Crystal record: Ag3Au3Al2 (R-3m)

Ag3Au3Al2 was built from Ag3Cu3Al2 (R-3m; itself made from Cu3Al by substitution) by replacing Cu by Au.

How was it computed?
The geometry is from PBE (VASP, 500 eV cutoff) under symmetry constraints. Values from the machine-learned potential PET-OMAD-S follow a separate relaxation.

Computing times, on virtual CPUs of a shared server
Method | k-points | One run
PBE (VASP) | 9×9×9 | 4.9 min on 1 CPU
r2SCAN (VASP) | 9×9×9 | 6.6 min on 6 CPUs
PET-OMAD-S | n/a | under 1 s on 1 CPU
One run is the wall time to compute the 8-atom cell from scratch, at fixed geometry with those k-points, plus any analysis of its bands, orbitals and charges, which differs between methods.

A machine-learned potential finds that this structure, once disturbed, distorts and gains at least 35 meV per atom. The density of states is a broadened average over interpolated bands, and can be 20% or more from the value at the Fermi level itself.

Where are the atoms?
The crystal is trigonal (R-3m). Its primitive cell in fractional coordinates:
a, b, c = 4.555, 4.555, 8.145 Å; α, β, γ = 106.24°, 106.24°, 60°
Al 0.2415 0.2415 0.7245
Al 0.7585 0.7585 0.2755
Au 0.5 0.5 0.5
Au 0.1183 0.1183 0.3548
Au 0.8817 0.8817 0.6452
Ag 0 0 0
Ag 0.6271 0.6271 0.8813
Ag 0.3729 0.3729 0.1187

What does the calculation predict?
Property | Method and value
Formation energy (eV/atom) | PBE gives −0.144, PET-OMAD-S gives −0.166
Volume per atom (Å³) | PBE gives 17.31, PET-OMAD-S gives 16.43
Density of states at E_F (states/eV per atom) | PBE gives 0.27

It has no band gap in PBE.

What is known of its stability?
At 0 K, PET-OMAD-S finds almost no stiffness against one strain.